Relaxed structures: Pd6Zn2B

Films of Pd6Zn2B with (111) faces were cut to different thicknesses. Each has the bulk's composition, and bare surfaces. Indices refer to the conventional cell of the ordered crystal (Fm-3m). The in-plane lattice was held at the bulk's, and all atoms relaxed.

Pd6Zn2B (Fm-3m), relaxed in r2SCAN+D3(BJ)-ATM:
{"group": "Fm-3m", "cell": {"a": 7.943}, "sites": [["B", "4a", 0, 0, 0], ["Pd", "24e", 0, 0, 0.2562], ["Zn", "8c", 0.25, 0.25, 0.25]]}

The (111) surface of Pd6Zn2B (Fm-3m), 4.6 Å film, relaxed in r2SCAN:
9
Lattice="5.6324 0 0 -2.8162 4.8778 0 0 0 15.3437" pbc="T T F"
Pd 2.816 0.035 6.482
Pd 1.438 2.421 6.482
Pd 4.194 2.421 6.482
Zn 0 0 6.725
B 0 3.252 7.672
Zn 2.816 1.626 8.619
Pd 0 1.591 8.862
Pd -1.438 4.082 8.862
Pd 1.438 4.082 8.862

The (111) surface of Pd6Zn2B (Fm-3m), 4.6 Å film, relaxed in PBEsol:
9
Lattice="5.5945 0 0 -2.7973 4.845 0 0 0 15.3437" pbc="T T F"
Pd 2.797 0.038 6.487
Pd 1.432 2.403 6.487
Pd 4.163 2.403 6.487
Zn 0 0 6.718
B 0 3.23 7.672
Zn 2.797 1.615 8.626
Pd 0 1.577 8.856
Pd -1.432 4.057 8.856
Pd 1.432 4.057 8.856

The (111) surface of Pd6Zn2B (Fm-3m), 4.6 Å film, relaxed in r2SCAN+D3(BJ)-ATM:
9
Lattice="5.6164 0 0 -2.8082 4.8639 0 0 0 15.3437" pbc="T T F"
Pd 2.808 0.035 6.481
Pd 1.435 2.414 6.481
Pd 4.182 2.414 6.481
Zn 0 0 6.724
B 0 3.243 7.672
Zn 2.808 1.621 8.619
Pd 0 1.586 8.863
Pd -1.435 4.071 8.863
Pd 1.435 4.071 8.863

The (111) surface of Pd6Zn2B (Fm-3m), 9.1 Å film, relaxed in r2SCAN:
18
Lattice="5.6324 0 0 -2.8162 4.8778 0 0 0 19.9116" pbc="T T F"
Pd 2.816 0.054 6.505
Pd 1.455 2.412 6.505
Pd 4.178 2.412 6.505
Zn 0 0 6.679
B 0 3.252 7.637
Pd 0 1.595 8.845
Zn 2.816 1.626 8.774
Pd -1.435 4.08 8.845
Pd 1.435 4.08 8.845
Pd 1.381 0.797 11.067
Pd 4.251 0.797 11.067
Zn 0 3.252 11.138
Pd 2.816 3.283 11.067
B 2.816 1.626 12.274
Zn 0 0 13.233
Pd -1.362 2.466 13.407
Pd 1.362 2.466 13.407
Pd 0 4.824 13.407

The (111) surface of Pd6Zn2B (Fm-3m), 9.1 Å film, relaxed in PBEsol:
18
Lattice="5.5945 0 0 -2.7973 4.845 0 0 0 19.9116" pbc="T T F"
Pd 2.797 0.056 6.524
Pd 1.448 2.394 6.524
Pd 4.147 2.394 6.524
Zn 0 0 6.685
B 0 3.23 7.652
Zn 2.797 1.615 8.788
Pd 0 1.581 8.853
Pd -1.428 4.055 8.853
Pd 1.428 4.055 8.853
Pd 1.369 0.79 11.059
Pd 4.225 0.79 11.059
Zn 0 3.23 11.124
Pd 2.797 3.264 11.059
B 2.797 1.615 12.259
Zn 0 0 13.227
Pd -1.35 2.451 13.388
Pd 1.35 2.451 13.388
Pd 0 4.789 13.388

The (111) surface of Pd6Zn2B (Fm-3m), 9.1 Å film, relaxed in r2SCAN+D3(BJ)-ATM:
18
Lattice="5.6164 0 0 -2.8082 4.8639 0 0 0 19.9116" pbc="T T F"
Pd 2.808 0.054 6.509
Pd 1.451 2.405 6.509
Pd 4.165 2.405 6.509
Zn 0 0 6.683
B 0 3.243 7.642
Pd 0 1.59 8.848
Zn 2.808 1.621 8.78
Pd -1.431 4.069 8.848
Pd 1.431 4.069 8.848
Pd 1.377 0.795 11.063
Pd 4.24 0.795 11.063
Zn 0 3.243 11.132
Pd 2.808 3.274 11.063
B 2.808 1.621 12.27
Zn 0 0 13.229
Pd -1.357 2.459 13.403
Pd 1.357 2.459 13.403
Pd 0 4.81 13.403

The (111) surface of Pd6Zn2B (Fm-3m), 13.7 Å film, relaxed in r2SCAN:
27
Lattice="5.6324 0 0 -2.8162 4.8778 0 0 0 24.4796" pbc="T T F"
Pd 2.816 0.054 6.501
Pd 1.455 2.412 6.501
Pd 4.177 2.412 6.501
Zn 0 0 6.676
B 0 3.252 7.632
Pd 0 1.593 8.836
Zn 2.816 1.626 8.79
Pd -1.436 4.081 8.836
Pd 1.436 4.081 8.836
Pd 1.373 0.792 11.067
Pd 4.26 0.792 11.067
Zn 0 3.252 11.112
Pd 2.816 3.293 11.067
B 2.816 1.626 12.24
Zn 0 0 13.368
Pd -1.373 2.459 13.413
Pd 1.373 2.459 13.413
Pd 0 4.837 13.413
Pd 0 1.659 15.644
Pd -1.38 4.049 15.644
Pd 1.38 4.049 15.644
Zn 2.816 1.626 15.69
B 0 0 16.848
Zn 0 3.252 17.804
Pd 1.455 0.84 17.979
Pd 4.177 0.84 17.979
Pd 2.816 3.197 17.979

The (111) surface of Pd6Zn2B (Fm-3m), 13.7 Å film, relaxed in PBEsol:
27
Lattice="5.5945 0 0 -2.7973 4.845 0 0 0 24.4796" pbc="T T F"
Pd 2.797 0.057 6.534
Pd 1.448 2.394 6.534
Pd 4.146 2.394 6.534
Zn 0 0 6.694
B 0 3.23 7.661
Zn 2.797 1.615 8.818
Pd 0 1.579 8.858
Pd -1.43 4.055 8.858
Pd 1.43 4.055 8.858
Pd 1.361 0.786 11.073
Pd 4.234 0.786 11.073
Zn 0 3.23 11.115
Pd 2.797 3.273 11.073
B 2.797 1.615 12.24
Zn 0 0 13.364
Pd -1.361 2.444 13.407
Pd 1.361 2.444 13.407
Pd 0 4.802 13.407
Pd 0 1.651 15.622
Pd -1.368 4.02 15.622
Pd 1.368 4.02 15.622
Zn 2.797 1.615 15.661
B 0 0 16.819
Zn 0 3.23 17.786
Pd 1.448 0.836 17.946
Pd 4.146 0.836 17.946
Pd 2.797 3.173 17.946

The (111) surface of Pd6Zn2B (Fm-3m), 13.7 Å film, relaxed in r2SCAN+D3(BJ)-ATM:
27
Lattice="5.6164 0 0 -2.8082 4.8639 0 0 0 24.4796" pbc="T T F"
Pd 2.808 0.055 6.511
Pd 1.452 2.405 6.511
Pd 4.165 2.405 6.511
Zn 0 0 6.686
B 0 3.243 7.642
Pd 0 1.588 8.845
Zn 2.808 1.621 8.801
Pd -1.433 4.07 8.845
Pd 1.433 4.07 8.845
Pd 1.368 0.79 11.07
Pd 4.248 0.79 11.07
Zn 0 3.243 11.113
Pd 2.808 3.284 11.07
B 2.808 1.621 12.24
Zn 0 0 13.367
Pd -1.368 2.453 13.41
Pd 1.368 2.453 13.41
Pd 0 4.822 13.41
Pd 0 1.654 15.634
Pd -1.376 4.037 15.634
Pd 1.376 4.037 15.634
Zn 2.808 1.621 15.679
B 0 0 16.838
Zn 0 3.243 17.794
Pd 1.452 0.838 17.969
Pd 4.165 0.838 17.969
Pd 2.808 3.188 17.969

The (111) surface of Pd6Zn2B (Fm-3m), 18.3 Å film, relaxed in r2SCAN:
36
Lattice="5.6324 0 0 -2.8162 4.8778 0 0 0 29.0475" pbc="T T F"
Pd 2.816 0.054 6.477
Pd 1.455 2.412 6.477
Pd 4.178 2.412 6.477
Zn 0 0 6.659
B 0 3.252 7.611
Pd 0 1.595 8.817
Zn 2.816 1.626 8.781
Pd -1.435 4.08 8.817
Pd 1.435 4.08 8.817
Pd 1.372 0.792 11.05
Pd 4.26 0.792 11.05
Pd 2.816 3.293 11.05
Zn 0 3.252 11.109
B 2.816 1.626 12.222
Zn 0 0 13.38
Pd -1.373 2.459 13.4
Pd 1.373 2.459 13.4
Pd 0 4.838 13.4
Pd 0 1.666 15.648
Pd -1.373 4.045 15.648
Pd 1.373 4.045 15.648
Zn 2.816 1.626 15.668
B 0 0 16.825
Zn 0 3.252 17.939
Pd 1.444 0.834 17.998
Pd 4.188 0.834 17.998
Pd 2.816 3.21 17.998
Pd 2.816 0.031 20.231
Pd 1.435 2.424 20.231
Pd 4.198 2.424 20.231
Zn 0 0 20.267
B 0 3.252 21.436
Zn 2.816 1.626 22.389
Pd 0 1.572 22.57
Pd -1.455 4.092 22.57
Pd 1.455 4.092 22.57

The (111) surface of Pd6Zn2B (Fm-3m), 18.3 Å film, relaxed in PBEsol:
36
Lattice="5.5945 0 0 -2.7973 4.845 0 0 0 29.0475" pbc="T T F"
Pd 2.797 0.057 6.526
Pd 1.448 2.394 6.526
Pd 4.147 2.394 6.526
Zn 0 0 6.696
B 0 3.23 7.657
Zn 2.797 1.615 8.822
Pd 0 1.581 8.855
Pd -1.428 4.054 8.855
Pd 1.428 4.054 8.855
Pd 1.36 0.785 11.071
Pd 4.234 0.785 11.071
Zn 0 3.23 11.127
Pd 2.797 3.274 11.071
B 2.797 1.615 12.238
Zn 0 0 13.39
Pd -1.362 2.444 13.409
Pd 1.362 2.444 13.409
Pd 0 4.802 13.409
Pd 0 1.658 15.638
Pd -1.362 4.016 15.638
Pd 1.362 4.016 15.638
Zn 2.797 1.615 15.658
B 0 0 16.809
Zn 0 3.23 17.921
Pd 1.437 0.83 17.977
Pd 4.158 0.83 17.977
Pd 2.797 3.186 17.977
Zn 0 0 20.226
Pd 2.797 0.034 20.193
Pd 1.428 2.406 20.193
Pd 4.167 2.406 20.193
B 0 3.23 21.391
Zn 2.797 1.615 22.351
Pd 0 1.558 22.522
Pd -1.448 4.066 22.522
Pd 1.448 4.066 22.522

The (111) surface of Pd6Zn2B (Fm-3m), 18.3 Å film, relaxed in r2SCAN+D3(BJ)-ATM:
36
Lattice="5.6164 0 0 -2.8082 4.8639 0 0 0 29.0475" pbc="T T F"
Pd 2.808 0.054 6.494
Pd 1.451 2.405 6.494
Pd 4.165 2.405 6.494
Zn 0 0 6.675
B 0 3.243 7.628
Pd 0 1.59 8.833
Zn 2.808 1.621 8.798
Pd -1.431 4.069 8.833
Pd 1.431 4.069 8.833
Pd 1.367 0.789 11.059
Pd 4.249 0.789 11.059
Zn 0 3.243 11.116
Pd 2.808 3.285 11.059
B 2.808 1.621 12.229
Zn 0 0 13.384
Pd -1.369 2.452 13.403
Pd 1.369 2.452 13.403
Pd 0 4.823 13.403
Pd 0 1.662 15.644
Pd -1.369 4.033 15.644
Pd 1.369 4.033 15.644
Zn 2.808 1.621 15.664
B 0 0 16.819
Zn 0 3.243 17.932
Pd 1.441 0.832 17.989
Pd 4.176 0.832 17.989
Pd 2.808 3.2 17.989
Zn 0 0 20.25
Pd 2.808 0.031 20.215
Pd 1.431 2.416 20.215
Pd 4.185 2.416 20.215
B 0 3.243 21.419
Zn 2.808 1.621 22.372
Pd 0 1.567 22.554
Pd -1.451 4.08 22.554
Pd 1.451 4.08 22.554
